Relaxed structures: Ag3As

One point defect at a time was put into Ag3As: As vacancy; Ag vacancy (site 3 of 4). The perfect cell has 24 atoms. Its lattice was held, and the atoms relaxed.

A neutral As vacancy in Ag3As (P63cm), 24-atom cell, relaxed in PBEsol (VASP):
23
Lattice="-3.8786 6.718 0 -3.8786 -6.718 0 0 0 8.1609" pbc="T T T"
Ag -4.788 -5.128 0.592
Ag -5.926 0.008 0.592
Ag -1.1 -1.906 0.729
Ag -4.012 -2.266 1.1
Ag -3.835 2.111 1.1
As -2.486 -4.305 2.132
As -2.602 -0.097 2.103
As -2.662 4.416 2.103
Ag -0.013 -0.023 2.951
Ag -5.134 -4.185 3.317
Ag -4.936 0.179 3.317
Ag -1.362 -2.36 3.922
Ag -2.738 -4.742 4.813
Ag -6.384 -1.972 4.761
Ag -2.395 0.203 4.761
Ag -3.563 -2.206 5.79
Ag -4.008 2.529 5.79
As -5.136 -4.459 6.12
As -5.172 0.04 6.12
Ag -0.233 -0.404 6.544
Ag -2.36 -4.088 7.551
Ag -2.925 -0.095 7.561
Ag -2.499 4.137 7.561

A neutral Ag vacancy (site 3 of 4) in Ag3As (P63cm), 24-atom cell, relaxed in PBEsol (VASP):
{"group": "P31m", "cell": {"a": 7.757, "c": 8.161}, "sites": [["Ag", "1a", 0, 0, 0.3501], ["Ag", "2b", "1/3", "2/3", 0.1458], ["Ag", "2b", "1/3", "2/3", 0.6992], ["Ag", "3c", 0, 0.2585, 0.0801], ["Ag", "3c", 0, 0.369, 0.4268], ["Ag", "3c", 0, 0.6099, 0.9218], ["Ag", "3c", 0, 0.7058, 0.5838], ["As", "3c", 0, 0.306, 0.7555], ["As", "3c", 0, 0.6619, 0.2537]]}
